Relaxed structures: Sn2Ge3STe4

One point defect at a time was put into Sn2Ge3STe4: Ge vacancy (1-fold site); Sn-on-Ge antisite (1-fold site). The perfect cell has 30 atoms. Its lattice was held, and the atoms relaxed.

Sn2Ge3STe4 (Cm), relaxed in LDA (SIESTA) (doubtful: it relaxed to a cell whose proportions differ from the given one's by over 8%):
{"group": "Cm", "cell": {"a": 7.315, "b": 20.974, "c": 4.238, "beta": 123.95}, "sites": [["Ge", "2a", 0.1477, 0.5, 0.0261], ["Ge", "4b", 0.0963, 0.0867, 0.0064], ["S", "2a", 0.0508, 0, 0.3989], ["Sn", "4b", 0.0953, 0.2981, 0.981], ["Te", "4b", 0.0753, 0.4045, 0.4442], ["Te", "4b", 0.0814, 0.1859, 0.4485]]}
